Relaxed structures: RbAsF6

Hydrostatic pressure was applied to RbAsF6. The atoms and the lattice relaxed at each pressure.

RbAsF6 (R-3), at 3 GPa, relaxed in PBE (VASP) (doubtful):
{"group": "R-3", "cell": {"a": 5.333, "c": 14.625}, "sites": [["As", "3a", 0, 0, 0], ["F", "18f", 0.0206, 0.5131, 0.5968], ["Rb", "3b", 0, 0, 0.5]]}

RbAsF6 (started in R-3), at 6 GPa, relaxed in PBE (VASP) (doubtful):
{"group": "R-3m", "cell": {"a": 5.205, "c": 14.204}, "sites": [["As", "3a", 0, 0, 0], ["F", "18h", 0.0133, 0.5067, 0.5953], ["Rb", "3b", 0, 0, 0.5]]}

RbAsF6 (started in R-3), at 12 GPa, relaxed in PBE (VASP):
{"group": "R-3m", "cell": {"a": 5.051, "c": 13.694}, "sites": [["As", "3a", 0, 0, 0], ["F", "18h", 0.0046, 0.5023, 0.5935], ["Rb", "3b", 0, 0, 0.5]]}
